Relaxed structures: NaInTiF6

In NaInTiF6, one F atom in 18 was replaced by O or Cl. All runs used one cell of 27 atoms, in which the atoms and the lattice relaxed.

NaInTiF6 (P312), relaxed in r2SCAN+rVV10:
{"group": "P312", "cell": {"a": 5.66, "c": 5.371}, "sites": [["F", "6l", 0.3839, 0.0721, 0.801], ["In", "1d", "1/3", "2/3", 0.5], ["Na", "1a", 0, 0, 0], ["Ti", "1e", "2/3", "1/3", 0]]}

O substituting for F in NaInTiF6 (P312), 1 in 18, spin-polarized, relaxed in HSE06:
27
Lattice="2.9408 -4.9713 -5.7481 -5.6578 0.0003 -5.6222 2.8984 4.8967 -5.6982" pbc="T T T"
F -0.44 -1.854 -12.462
O 2.276 0.035 -12.47
F -1.429 1.575 -12.446
Ti 3.04 1.376 -11.554
Na 0.122 0.112 -11.387
Ti 0.169 -3.213 -11.345
F -1.994 0.251 -10.359
F 1.58 1.49 -10.392
F -1.366 -3.334 -10.346
F 0.813 -1.839 -10.264
F 4 0.265 -10.345
F -2.199 2.942 -10.305
In -3 -1.818 -8.695
In 2.883 -1.655 -8.537
In -0.015 3.403 -7.78
F 1.75 -3.543 -6.906
F -0.509 -2.095 -6.881
F 1.89 0.388 -6.83
F -3.502 0.486 -6.716
F -1.085 1.823 -6.675
F 1.877 3.013 -6.712
Na -0.026 -0.231 -5.714
Ti 2.768 1.546 -5.67
Na -5.548 0.003 -5.637
F 0.986 -2.011 -4.79
F -1.872 0.485 -4.62
F 1.28 1.399 -4.585

O substituting for F in NaInTiF6 (P312), 1 in 18, spin-polarized, relaxed in PBEsol:
27
Lattice="2.9234 -4.9463 -5.337 -5.6471 -0.01 -5.2226 2.8819 4.8526 -5.2727" pbc="T T T"
F -0.441 -1.897 -11.643
O 2.203 0.01 -11.648
F -1.399 1.54 -11.608
Ti 2.973 1.363 -10.724
Na 0.095 0.046 -10.551
Ti 0.167 -3.264 -10.528
F 1.502 1.482 -9.554
F -1.388 -3.368 -9.537
F 3.932 0.232 -9.52
F -1.977 0.264 -9.502
F -2.132 2.957 -9.461
F 0.8 -1.894 -9.43
In -2.914 -1.791 -7.992
In 2.91 -1.614 -7.913
In -0.032 3.378 -7.419
F 1.689 -3.515 -6.512
F -0.573 -2.051 -6.466
F 1.899 0.387 -6.379
F -3.512 0.419 -6.322
F 1.901 3.019 -6.284
F -1.07 1.735 -6.232
Na -0.011 -0.206 -5.285
Na -5.574 0.019 -5.268
Ti 2.772 1.571 -5.237
F 0.951 -2.006 -4.4
F -1.92 0.351 -4.181
F 1.282 1.431 -4.141

O substituting for F in NaInTiF6 (P312), 1 in 18, spin-polarized, relaxed in r2SCAN:
27
Lattice="2.914 -4.9239 -5.3611 -5.6198 0 -5.2503 2.8685 4.8433 -5.3104" pbc="T T T"
F -0.374 -1.802 -11.721
O 2.223 0.01 -11.697
F -1.466 1.478 -11.68
Ti 3.034 1.36 -10.825
Ti 0.155 -3.165 -10.568
Na 0.112 0.131 -10.606
F 1.558 1.578 -9.669
F -1.431 -3.255 -9.617
F -2.012 0.17 -9.608
F 3.977 0.28 -9.575
F 0.764 -1.792 -9.458
F -2.155 2.881 -9.505
In -2.933 -1.789 -8.038
In 2.863 -1.624 -7.911
In -0.02 3.345 -7.43
F 1.767 -3.595 -6.577
F -0.417 -2.047 -6.575
F 1.768 0.411 -6.443
F -3.507 0.499 -6.339
F 1.845 3.009 -6.256
F -1.042 1.771 -6.212
Na -0.082 -0.227 -5.3
Na -5.495 -0.026 -5.255
Ti 2.699 1.505 -5.26
F 1.067 -1.961 -4.501
F -1.938 0.431 -4.185
F 1.237 1.334 -4.134

O substituting for F in NaInTiF6 (P312), 1 in 18, spin-polarized, relaxed in r2SCAN+rVV10 (doubtful: it relaxed to a cell whose proportions differ from the given one's by over 8%):
27
Lattice="2.9941 -4.8655 -5.0608 -5.5923 0.0369 -4.8955 2.9009 4.7779 -5.0298" pbc="T T T"
F -0.17 -1.747 -11.156
O 2.276 0.019 -11.119
F -1.449 1.4 -11.047
Ti 3.136 1.332 -10.254
Ti 0.277 -3.121 -9.997
Na 0.184 0.152 -9.951
F 1.654 1.628 -9.1
F -1.321 -3.106 -9.046
F 4.045 0.228 -8.999
F 0.922 -1.778 -8.879
F -1.962 0.218 -8.918
F -1.961 2.914 -8.87
In -2.789 -1.746 -7.393
In 2.95 -1.549 -7.363
In -0.008 3.31 -7.173
F 1.813 -3.624 -6.292
F -0.265 -1.967 -6.263
F 1.729 0.434 -6.081
F -3.565 0.53 -6.049
F -1.009 1.671 -5.88
F 1.925 3.011 -5.928
Ti 2.723 1.515 -4.954
Na -0.037 -0.225 -4.855
Na -5.48 0.047 -4.857
F 1.198 -1.954 -4.197
F -2.019 0.318 -3.901
F 1.288 1.405 -3.791

Cl substituting for F in NaInTiF6 (P312), 1 in 18, relaxed in HSE06 (doubtful: two programs disagree under PBEsol):
27
Lattice="2.9154 -5.1321 -6.054 -5.6615 -0.1888 -5.7896 2.9979 4.8982 -5.7951" pbc="T T T"
Cl 2.12 0.134 -13.5
F -0.601 -2.247 -12.907
F -1.213 1.319 -12.694
Ti 0.104 -3.644 -11.845
Na 0.067 -0.346 -11.729
Ti -2.722 1.395 -11.588
F 3.924 0.104 -10.861
F 1.563 1.201 -10.854
F -1.458 -3.714 -10.829
F 0.775 -2.279 -10.748
F -1.854 0.104 -10.552
F -1.998 2.768 -10.537
In 3.061 -1.867 -8.909
In 0.186 2.772 -8.768
In -2.572 -2.107 -8.719
F 1.684 -3.372 -7.009
F -0.557 -1.917 -6.912
F -3.618 0.224 -6.895
F 2.068 0.311 -6.843
F -1.247 1.469 -6.836
F 2.229 2.963 -6.848
Ti 0.144 -3.374 -5.965
Na -5.625 -0.204 -5.85
Na 0.089 -0.061 -5.72
F 0.742 -2.133 -4.759
F -1.977 0.192 -4.752
F 1.424 1.515 -4.689

Cl substituting for F in NaInTiF6 (P312), 1 in 18, relaxed in PBEsol (doubtful: two programs disagree under PBEsol):
27
Lattice="2.8858 -5.0985 -5.7985 -5.6261 -0.2106 -5.5367 2.9958 4.8683 -5.5386" pbc="T T T"
Cl 2.092 0.126 -12.947
F -0.573 -2.22 -12.421
F -1.185 1.288 -12.178
Na 0.068 -0.361 -11.187
Ti -2.706 1.367 -11.079
F -1.488 -3.676 -10.365
F 3.937 0.075 -10.333
F 1.562 1.162 -10.294
F 0.777 -2.288 -10.228
F -1.852 0.072 -10.026
F -1.967 2.747 -10.032
In 3.024 -1.817 -8.555
In -2.545 -2.158 -8.36
In 0.197 2.763 -8.411
F 1.663 -3.365 -6.764
F -3.584 0.2 -6.674
F -0.58 -1.902 -6.625
F 2.05 0.297 -6.586
F -1.197 1.446 -6.58
F 2.214 2.956 -6.609
Ti 0.135 -3.37 -5.692
Ti -2.783 1.462 -5.562
Na 0.099 -0.075 -5.433
F 0.752 -2.123 -4.484
F -1.983 0.147 -4.506
F 1.393 1.539 -4.433
Na 0.048 -0.013 -0.096

Cl substituting for F in NaInTiF6 (P312), 1 in 18, relaxed in r2SCAN (doubtful: two programs disagree under PBEsol):
27
Lattice="2.8811 -5.0545 -5.8522 -5.6065 -0.2096 -5.582 2.9941 4.8307 -5.5923" pbc="T T T"
Cl 2.135 0.086 -13.091
F -0.573 -2.188 -12.52
F -1.192 1.285 -12.269
Ti 0.097 -3.601 -11.443
Na 0.086 -0.341 -11.322
Ti -2.699 1.357 -11.151
F -1.503 -3.655 -10.473
F 3.985 0.084 -10.468
F 1.59 1.118 -10.44
F 0.738 -2.248 -10.307
F -1.8 0.08 -10.104
F -1.976 2.751 -10.116
In 3.026 -1.744 -8.609
In -2.545 -2.073 -8.457
In 0.206 2.648 -8.483
F 1.7 -3.309 -6.838
F -0.569 -1.876 -6.701
F -3.564 0.195 -6.731
F 2.038 0.268 -6.597
F -1.18 1.455 -6.593
F 2.176 2.93 -6.637
Ti 0.159 -3.346 -5.78
Na 0.086 -0.077 -5.462
F 0.742 -2.098 -4.552
F -1.982 0.136 -4.547
F 1.396 1.495 -4.444
Na 0.057 -0.012 -0.131

Cl substituting for F in NaInTiF6 (P312), 1 in 18, relaxed in r2SCAN+rVV10:
27
Lattice="2.8958 -4.9642 -5.6809 -5.6079 -0.201 -5.4097 3.0215 4.7786 -5.4514" pbc="T T T"
Cl 2.18 0.089 -12.752
F -0.542 -2.09 -12.187
F -1.215 1.239 -11.947
Ti 0.092 -3.517 -11.109
Na 0.141 -0.28 -10.974
Ti -2.693 1.334 -10.796
F -1.543 -3.586 -10.207
F 4.116 0.124 -10.193
F 1.702 1.108 -10.113
F 0.675 -2.19 -9.921
F -1.963 2.767 -9.828
F -1.738 0.11 -9.729
In 3.029 -1.563 -8.344
In 0.201 2.576 -8.283
In -2.534 -2.009 -8.231
F 1.726 -3.234 -6.737
F -3.54 0.201 -6.614
F -0.533 -1.806 -6.527
F 2.152 2.854 -6.485
F 2.046 0.189 -6.359
F -1.165 1.487 -6.37
Ti 0.216 -3.279 -5.634
Na 0.072 -0.041 -5.237
F 0.797 -2.032 -4.398
F -2.024 0.106 -4.396
F 1.432 1.471 -4.239
Na 0.067 -0.027 -0.254
